Relaxed structures: YbPbTe2

In YbPbTe2, every Te atom was replaced by S or Se. Each began in the structure of YbPbTe2, and the atoms and the lattice relaxed within its symmetry.

YbPbTe2 (R-3m), unstable to distortion according to a learned potential, relaxed in PBEsol (VASP):
{"group": "R-3m", "cell": {"a": 4.482, "c": 22.143}, "sites": [["Pb", "3a", 0, 0, 0], ["Te", "6c", 0, 0, 0.2463], ["Yb", "3b", 0, 0, 0.5]]}
